Relaxed structures: HfNi6Sb

One point defect at a time was put into HfNi6Sb: Ni vacancy (next to 8 Ni and 4 Sb); Sb vacancy. The perfect cell has 32 atoms. Its lattice was held, and the atoms relaxed.

HfNi6Sb (P4/mmm), relaxed in r2SCAN+rVV10:
{"group": "P4/mmm", "cell": {"a": 3.688, "c": 7.318}, "sites": [["Hf", "1a", 0, 0, 0], ["Ni", "1c", 0.5, 0.5, 0], ["Ni", "1d", 0.5, 0.5, 0.5], ["Ni", "4i", 0, 0.5, 0.2504], ["Sb", "1b", 0, 0, 0.5]]}

A neutral Ni vacancy (next to 8 Ni and 4 Sb) in HfNi6Sb (P4/mmm), 32-atom cell, relaxed in r2SCAN:
{"group": "I4/mmm", "cell": {"a": 7.403, "c": 14.69}, "sites": [["Hf", "8f", 0.25, 0.25, 0.25], ["Ni", "2a", 0, 0, 0], ["Ni", "4c", 0, 0.5, 0], ["Ni", "4d", 0, 0.5, 0.25], ["Ni", "4e", 0, 0, 0.25], ["Ni", "16n", 0, 0.251, 0.124], ["Ni", "16n", 0, 0.2546, 0.3749], ["Sb", "8h", 0.2446, 0.2446, 0.5]]}

A neutral Ni vacancy (next to 8 Ni and 4 Sb) in HfNi6Sb (P4/mmm), 32-atom cell, relaxed in PBEsol:
{"group": "I4/mmm", "cell": {"a": 7.375, "c": 14.645}, "sites": [["Hf", "8f", 0.25, 0.25, 0.25], ["Ni", "2a", 0, 0, 0], ["Ni", "4c", 0, 0.5, 0], ["Ni", "4d", 0, 0.5, 0.25], ["Ni", "4e", 0, 0, 0.2498], ["Ni", "16n", 0, 0.251, 0.124], ["Ni", "16n", 0, 0.2537, 0.3746], ["Sb", "8h", 0.2442, 0.2442, 0.5]]}

A neutral Ni vacancy (next to 8 Ni and 4 Sb) in HfNi6Sb (P4/mmm), 32-atom cell, relaxed in r2SCAN+rVV10:
{"group": "I4/mmm", "cell": {"a": 7.377, "c": 14.635}, "sites": [["Hf", "8f", 0.25, 0.25, 0.25], ["Ni", "2a", 0, 0, 0], ["Ni", "4c", 0, 0.5, 0], ["Ni", "4d", 0, 0.5, 0.25], ["Ni", "4e", 0, 0, 0.2499], ["Ni", "16n", 0, 0.251, 0.1239], ["Ni", "16n", 0, 0.2542, 0.3749], ["Sb", "8h", 0.2443, 0.2443, 0.5]]}

A neutral Sb vacancy in HfNi6Sb (P4/mmm), 32-atom cell, relaxed in r2SCAN:
{"group": "I4/mmm", "cell": {"a": 7.403, "c": 14.69}, "sites": [["Hf", "4d", 0, 0.5, 0.25], ["Hf", "4e", 0, 0, 0.2484], ["Ni", "8f", 0.25, 0.25, 0.25], ["Ni", "8h", 0.2443, 0.2443, 0], ["Ni", "16n", 0, 0.2432, 0.121], ["Ni", "16n", 0, 0.2494, 0.3759], ["Sb", "2b", 0, 0, 0.5], ["Sb", "4c", 0, 0.5, 0]]}

A neutral Sb vacancy in HfNi6Sb (P4/mmm), 32-atom cell, relaxed in PBEsol:
{"group": "I4/mmm", "cell": {"a": 7.375, "c": 14.645}, "sites": [["Hf", "4d", 0, 0.5, 0.25], ["Hf", "4e", 0, 0, 0.2484], ["Ni", "8f", 0.25, 0.25, 0.25], ["Ni", "8h", 0.2439, 0.2439, 0], ["Ni", "16n", 0, 0.2432, 0.1211], ["Ni", "16n", 0, 0.2494, 0.3759], ["Sb", "2b", 0, 0, 0.5], ["Sb", "4c", 0, 0.5, 0]]}

A neutral Sb vacancy in HfNi6Sb (P4/mmm), 32-atom cell, relaxed in r2SCAN+rVV10:
{"group": "I4/mmm", "cell": {"a": 7.377, "c": 14.635}, "sites": [["Hf", "4d", 0, 0.5, 0.25], ["Hf", "4e", 0, 0, 0.2485], ["Ni", "8f", 0.25, 0.25, 0.25], ["Ni", "8h", 0.244, 0.244, 0], ["Ni", "16n", 0, 0.243, 0.1209], ["Ni", "16n", 0, 0.2494, 0.376], ["Sb", "2b", 0, 0, 0.5], ["Sb", "4c", 0, 0.5, 0]]}
